Relaxed structures: Hg3SeTe2

Films of Hg3SeTe2 with (100) faces were cut to different thicknesses. Each has the bulk's composition, and bare surfaces. Indices refer to the conventional cell of the ordered crystal (I-4m2). On the cubic axes of the simpler crystal in which Se and Te aren't told apart, (100) is of the type {110}. The in-plane lattice was held at the bulk's, and all atoms relaxed.

Hg3SeTe2 (I-4m2), relaxed in PBEsol (VASP):
{"group": "I-4m2", "cell": {"a": 4.537, "c": 19.062}, "sites": [["Hg", "2b", 0, 0, 0.5], ["Hg", "4e", 0, 0, 0.1736], ["Se", "2d", 0, 0.5, 0.75], ["Te", "4f", 0, 0.5, 0.087]]}

The (100) surface of Hg3SeTe2 (I-4m2), 4.5 Å film, relaxed in PBEsol (VASP):
12
Lattice="4.5365 0 0 0 19.0617 0 0 0 15.2682" pbc="T T F"
Te 0 1.301 6.099
Te 0 7.793 6.071
Se 0 14.06 6.606
Hg 2.268 6.55 7.058
Hg 2.268 0.186 7.246
Hg 2.268 12.999 7.481
Hg 0 3.468 7.788
Hg 0 9.717 8.022
Hg 0 16.081 8.21
Se 2.268 4.529 8.662
Te 2.268 10.832 9.17
Te 2.268 17.324 9.198

The (100) surface of Hg3SeTe2 (I-4m2), 6.8 Å film, relaxed in PBEsol (VASP):
18
Lattice="4.5365 0 0 0 19.0617 0 0 0 17.5365" pbc="T T F"
Te 0 1.714 6.246
Te 0 7.833 6.287
Se 0 14.283 6.429
Hg 2.268 0.327 6.978
Hg 2.268 6.472 7.048
Hg 2.268 13.08 7.011
Hg 0 2.93 8.768
Se 2.268 4.495 8.768
Hg 0 9.16 8.768
Te 2.268 10.915 8.768
Hg 0 15.537 8.768
Te 2.268 17.271 8.768
Hg 2.268 6.472 10.488
Hg 2.268 13.08 10.526
Hg 2.268 0.327 10.559
Se 0 14.283 11.108
Te 0 7.833 11.249
Te 0 1.714 11.29

The (100) surface of Hg3SeTe2 (I-4m2), 9.1 Å film, relaxed in PBEsol (VASP):
24
Lattice="4.5365 0 0 0 19.0617 0 0 0 19.8047" pbc="T T F"
Te 0 7.562 6.23
Te 0 1.699 6.292
Se 0 14.286 6.288
Hg 2.268 13.158 7.021
Hg 2.268 0.388 7.193
Hg 2.268 6.39 7.304
Hg 0 9.421 8.267
Hg 0 15.826 8.402
Hg 0 3.172 8.636
Te 2.268 11.008 8.76
Te 2.268 17.365 8.986
Se 2.268 4.564 9.145
Se 0 14.095 10.66
Te 0 7.834 10.819
Te 0 1.477 11.044
Hg 2.268 12.703 11.168
Hg 2.268 6.295 11.403
Hg 2.268 18.952 11.537
Hg 0 15.921 12.5
Hg 0 9.919 12.612
Hg 0 3.627 12.783
Se 2.268 4.755 13.517
Te 2.268 11.23 13.513
Te 2.268 17.093 13.575
